Relaxed structures: Hf2ZrS3Se3

In Hf2ZrS3Se3, one Se atom in 12 (site 3 of 3) was replaced by As or Sb. All runs used one cell of 36 atoms, in which the atoms and the lattice relaxed.

Hf2ZrS3Se3 (P3m1), relaxed in PBE+D3(BJ) (VASP):
{"group": "P3m1", "cell": {"a": 3.673, "c": 17.712}, "sites": [["Hf", "1a", 0, 0, 0.3373], ["Hf", "1a", 0, 0, 0.6711], ["S", "1c", "2/3", "1/3", 0.0846], ["S", "1c", "2/3", "1/3", 0.416], ["S", "1c", "2/3", "1/3", 0.7497], ["Se", "1b", "1/3", "2/3", 0.2457], ["Se", "1b", "1/3", "2/3", 0.5794], ["Se", "1b", "1/3", "2/3", 0.9115], ["Zr", "1a", 0, 0, 0.0047]]}

Hf2ZrS3Se3 (P3m1), relaxed in r2SCAN+rVV10 (VASP):
{"group": "P3m1", "cell": {"a": 3.705, "c": 18.107}, "sites": [["Hf", "1a", 0, 0, 0.3295], ["Hf", "1a", 0, 0, 0.6625], ["S", "1c", "2/3", "1/3", 0.2536], ["S", "1c", "2/3", "1/3", 0.5866], ["S", "1c", "2/3", "1/3", 0.9183], ["Se", "1b", "1/3", "2/3", 0.0857], ["Se", "1b", "1/3", "2/3", 0.4176], ["Se", "1b", "1/3", "2/3", 0.7506], ["Zr", "1a", 0, 0, 0.9957]]}

As substituting for Se (site 3 of 3) in Hf2ZrS3Se3 (P3m1), 1 in 12, spin-polarized, relaxed in PBE+D3(BJ) (VASP):
{"group": "P3m1", "cell": {"a": 7.322, "c": 17.639}, "sites": [["As", "1a", 0, 0, 0.2405], ["Hf", "1b", "1/3", "2/3", 0.3369], ["Hf", "1b", "1/3", "2/3", 0.671], ["Hf", "3d", 0.3301, 0.165, 0.3374], ["Hf", "3d", 0.3334, 0.1667, 0.6711], ["S", "1c", "2/3", "1/3", 0.085], ["S", "1c", "2/3", "1/3", 0.4158], ["S", "1c", "2/3", "1/3", 0.7507], ["S", "3d", 0.1652, 0.3305, 0.086], ["S", "3d", 0.1668, 0.3335, 0.7504], ["S", "3d", 0.1677, 0.3354, 0.417], ["Se", "1a", 0, 0, 0.579], ["Se", "1a", 0, 0, 0.9107], ["Se", "3d", 0.0006, 0.5003, 0.2442], ["Se", "3d", 0.0021, 0.501, 0.9115], ["Se", "3d", 0.5001, 0.0002, 0.5788], ["Zr", "1b", "1/3", "2/3", 0.007], ["Zr", "3d", 0.3335, 0.1667, 0.0046]]}

Sb substituting for Se (site 3 of 3) in Hf2ZrS3Se3 (P3m1), 1 in 12, spin-polarized, relaxed in PBE+D3(BJ) (VASP):
{"group": "P3m1", "cell": {"a": 7.322, "c": 17.866}, "sites": [["Hf", "1b", "1/3", "2/3", 0.3383], ["Hf", "1b", "1/3", "2/3", 0.6718], ["Hf", "3d", 0.3333, 0.1667, 0.6717], ["Hf", "3d", 0.3356, 0.1678, 0.3423], ["S", "1c", "2/3", "1/3", 0.0821], ["S", "1c", "2/3", "1/3", 0.4194], ["S", "1c", "2/3", "1/3", 0.75], ["S", "3d", 0.1645, 0.329, 0.0829], ["S", "3d", 0.1666, 0.3332, 0.7499], ["S", "3d", 0.1676, 0.3352, 0.4181], ["Sb", "1a", 0, 0, 0.2284], ["Se", "1a", 0, 0, 0.5804], ["Se", "1a", 0, 0, 0.9095], ["Se", "3d", 0.0003, 0.5001, 0.5805], ["Se", "3d", 0.0036, 0.5018, 0.9104], ["Se", "3d", 0.5003, 0.0006, 0.2475], ["Zr", "1b", "1/3", "2/3", 0.0066], ["Zr", "3d", 0.3346, 0.1673, 0.0014]]}

Sb substituting for Se (site 3 of 3) in Hf2ZrS3Se3 (P3m1), 1 in 12, spin-polarized, relaxed in r2SCAN+rVV10 (VASP):
{"group": "P3m1", "cell": {"a": 7.395, "c": 18.317}, "sites": [["Hf", "1b", "1/3", "2/3", 0.3393], ["Hf", "1b", "1/3", "2/3", 0.6712], ["Hf", "3d", 0.3333, 0.1667, 0.6711], ["Hf", "3d", 0.3351, 0.1676, 0.3435], ["S", "1c", "2/3", "1/3", 0.0784], ["S", "1c", "2/3", "1/3", 0.4174], ["S", "1c", "2/3", "1/3", 0.7463], ["S", "3d", 0.166, 0.332, 0.0784], ["S", "3d", 0.1666, 0.3333, 0.7463], ["S", "3d", 0.1675, 0.335, 0.4162], ["Sb", "1a", 0, 0, 0.2334], ["Se", "1a", 0, 0, 0.5838], ["Se", "1a", 0, 0, 0.9121], ["Se", "3d", 0.0002, 0.5001, 0.5838], ["Se", "3d", 0.0011, 0.5006, 0.9123], ["Se", "3d", 0.5002, 0.0004, 0.2526], ["Zr", "1b", "1/3", "2/3", 0.0029], ["Zr", "3d", 0.334, 0.167, 0.0009]]}
